Relaxed structures: Ti2HfCN2

In Ti2HfCN2, every Ti atom was replaced by Zr or Nb. Each began in the structure of Ti2HfCN2, and the atoms and the lattice relaxed within its symmetry.

Ti2HfCN2 (I4/mmm), relaxed in PBEsol (VASP):
{"group": "I4/mmm", "cell": {"a": 3.101, "c": 12.922}, "sites": [["C", "2b", 0, 0, 0.5], ["Hf", "2a", 0, 0, 0], ["N", "4e", 0, 0, 0.171], ["Ti", "4e", 0, 0, 0.3313]]}

Zr2HfCN2 (I4/mmm), relaxed in PBEsol (VASP):
{"group": "I4/mmm", "cell": {"a": 3.229, "c": 13.763}, "sites": [["C", "2b", 0, 0, 0.5], ["Hf", "2a", 0, 0, 0], ["N", "4e", 0, 0, 0.1663], ["Zr", "4e", 0, 0, 0.3353]]}

Nb2HfCN2 (I4/mmm), relaxed in PBEsol (VASP):
{"group": "I4/mmm", "cell": {"a": 3.152, "c": 13.282}, "sites": [["C", "2b", 0, 0, 0.5], ["Hf", "2a", 0, 0, 0], ["N", "4e", 0, 0, 0.1673], ["Nb", "4e", 0, 0, 0.3355]]}

Zr2HfCN2 (I4/mmm), held on the lattice of Ti2HfCN2, relaxed in PBEsol (VASP):
{"group": "I4/mmm", "cell": {"a": 3.101, "c": 12.922}, "sites": [["C", "2b", 0, 0, 0.5], ["Hf", "2a", 0, 0, 0], ["N", "4e", 0, 0, 0.1658], ["Zr", "4e", 0, 0, 0.3337]]}
